W2Al2S5O3 (P1)

W2Al2S5O3 was modelled from WAlO4 (P21/c) by replacing 62.5% of the O by S in an ordered pattern.

How was it computed?
The geometry is from PBEsol (420 eV cutoff). Values from the machine-learned potential PET-OMAD-S and r2SCAN follow a separate relaxation.

Computing times, on virtual CPUs of a shared AMD EPYC server
Method | k-points | One run
PBEsol | 7×7×6 | 2.9 min on 1 CPU
r2SCAN | 7×7×6 | 2.6 min on 1 CPU
HSEsol | 7×7×6 | 4.4 min on 12 CPUs
HSE06 | 7×7×6 | 4.1 min on 12 CPUs
PET-OMAD-S | n/a | under 1 s on 1 CPU
One run is the wall time to compute the 12-atom cell from scratch, at fixed geometry with those k-points, plus any analysis of its bands, orbitals and charges, which differs between methods.

The formation energy's elemental references include the S8 molecule. The density of states is a broadened average over interpolated bands, and can be 20% or more from the value at the Fermi level itself.

What does the calculation predict?
Property | Method and value
Formation energy (eV/atom) | PBEsol gives −1.218, r2SCAN gives −1.316
Volume per atom (Å³) | PBEsol gives 15.48, PET-OMAD-S gives 15.48, r2SCAN gives 15.79
Bulk modulus (GPa) | PBEsol gives 115, PET-OMAD-S gives 122, r2SCAN gives 101
Density of states within 0.4 eV of E_F (states/eV per atom) | PBEsol gives 0.32, r2SCAN gives 0.27

It has no band gap in PBEsol, and the states at the Fermi level are mainly W d and S p.

What is known of its stability?
At 0 K, PBEsol finds no imaginary vibration at the zone centre. Its PBEsol energy of mixing from WAlO4 and WAlS4 in the P21/c structure is +93 meV/atom.

Where are the atoms?
The crystal is triclinic, P1 (No. 1), with a = 5.165 Å, b = 6.090 Å, c = 6.468 Å, α = 67.7°, β = 86.2°, γ = 80.9°. Its sites are S (0.683, 0.847, 0.863), (0.298, 0.142, 0.137), (0.795, 0.322, 0.832), (0.746, 0.348, 0.316), (0.256, 0.702, 0.662); O (0.268, 0.234, 0.554), (0.802, 0.820, 0.367), (0.188, 0.649, 0.177); Al (0.531, 0.003, 0.477), (0.959, 0.933, 0.095); W (0.453, 0.517, 0.014), (0.020, 0.484, 0.507).